Relaxed structures: La2Cu2GeSn

One point defect at a time was put into La2Cu2GeSn: Sn-on-Ge antisite; Ge-on-Sn antisite; La vacancy. The perfect cell has 24 atoms. Its lattice was held, and the atoms relaxed.

A neutral Sn-on-Ge antisite in La2Cu2GeSn (P-6m2), 24-atom cell, relaxed in r2SCAN:
{"group": "P-6m2", "cell": {"a": 8.874, "c": 8.322}, "sites": [["Cu", "1b", 0, 0, 0.5], ["Cu", "1e", "2/3", "1/3", 0], ["Cu", "3j", 0.1725, 0.3449, 0], ["Cu", "3k", 0.0009, 0.5005, 0.5], ["Ge", "3j", 0.5001, 0.0002, 0], ["La", "2h", "1/3", "2/3", 0.2405], ["La", "6n", 0.3387, 0.1694, 0.243], ["Sn", "1a", 0, 0, 0], ["Sn", "1f", "2/3", "1/3", 0.5], ["Sn", "3k", 0.1664, 0.3328, 0.5]]}

A neutral Sn-on-Ge antisite in La2Cu2GeSn (P-6m2), 24-atom cell, relaxed in PBEsol:
{"group": "P-6m2", "cell": {"a": 8.818, "c": 8.088}, "sites": [["Cu", "1a", 0, 0, 0], ["Cu", "1d", "1/3", "2/3", 0.5], ["Cu", "3j", 0.5056, 0.0113, 0], ["Cu", "3k", 0.3343, 0.1672, 0.5], ["Ge", "3j", 0.3334, 0.1667, 0], ["La", "2i", "2/3", "1/3", 0.2406], ["La", "6n", 0.1638, 0.3275, 0.2426], ["Sn", "1b", 0, 0, 0.5], ["Sn", "1c", "1/3", "2/3", 0], ["Sn", "3k", 0.001, 0.5005, 0.5]]}

A neutral Ge-on-Sn antisite in La2Cu2GeSn (P-6m2), 24-atom cell, relaxed in r2SCAN:
{"group": "P-6m2", "cell": {"a": 8.874, "c": 8.322}, "sites": [["Cu", "1b", 0, 0, 0.5], ["Cu", "1e", "2/3", "1/3", 0], ["Cu", "3j", 0.1657, 0.3315, 0], ["Cu", "3k", 0.5072, 0.0143, 0.5], ["Ge", "1a", 0, 0, 0], ["Ge", "1f", "2/3", "1/3", 0.5], ["Ge", "3j", 0.5001, 0.0003, 0], ["La", "2h", "1/3", "2/3", 0.2387], ["La", "6n", 0.3379, 0.1689, 0.2436], ["Sn", "3k", 0.1679, 0.3358, 0.5]]}

A neutral Ge-on-Sn antisite in La2Cu2GeSn (P-6m2), 24-atom cell, relaxed in PBEsol:
{"group": "P-6m2", "cell": {"a": 8.818, "c": 8.088}, "sites": [["Cu", "1b", 0, 0, 0.5], ["Cu", "1e", "2/3", "1/3", 0], ["Cu", "3j", 0.1657, 0.3315, 0], ["Cu", "3k", 0.507, 0.014, 0.5], ["Ge", "1a", 0, 0, 0], ["Ge", "1f", "2/3", "1/3", 0.5], ["Ge", "3j", 0.0004, 0.5002, 0], ["La", "2h", "1/3", "2/3", 0.2387], ["La", "6n", 0.3383, 0.1691, 0.2431], ["Sn", "3k", 0.1679, 0.3357, 0.5]]}

A neutral La vacancy in La2Cu2GeSn (P-6m2), 24-atom cell, relaxed in r2SCAN:
{"group": "P3m1", "cell": {"a": 8.874, "c": 8.322}, "sites": [["Cu", "1b", "1/3", "2/3", 0.0049], ["Cu", "1c", "2/3", "1/3", 0.5024], ["Cu", "3d", 0.1675, 0.335, 0.4742], ["Cu", "3d", 0.328, 0.164, 0.9854], ["Ge", "1c", "2/3", "1/3", 0.9948], ["Ge", "3d", 0.1684, 0.3368, 0.0191], ["La", "1a", 0, 0, 0.2279], ["La", "3d", 0.0059, 0.5029, 0.7663], ["La", "3d", 0.5034, 0.0068, 0.2374], ["Sn", "1b", "1/3", "2/3", 0.5027], ["Sn", "3d", 0.3229, 0.1615, 0.5197]]}

A neutral La vacancy in La2Cu2GeSn (P-6m2), 24-atom cell, relaxed in PBEsol:
{"group": "P3m1", "cell": {"a": 8.818, "c": 8.088}, "sites": [["Cu", "1b", "1/3", "2/3", 0.0179], ["Cu", "1c", "2/3", "1/3", 0.5216], ["Cu", "3d", 0.1676, 0.3351, 0.4504], ["Cu", "3d", 0.3271, 0.1636, 0.9749], ["Ge", "1c", "2/3", "1/3", 0.9823], ["Ge", "3d", 0.1686, 0.3372, 0.0315], ["La", "1a", 0, 0, 0.2301], ["La", "3d", 0.0129, 0.5065, 0.766], ["La", "3d", 0.5093, 0.0185, 0.2402], ["Sn", "1b", "1/3", "2/3", 0.4912], ["Sn", "3d", 0.3126, 0.1563, 0.5357]]}
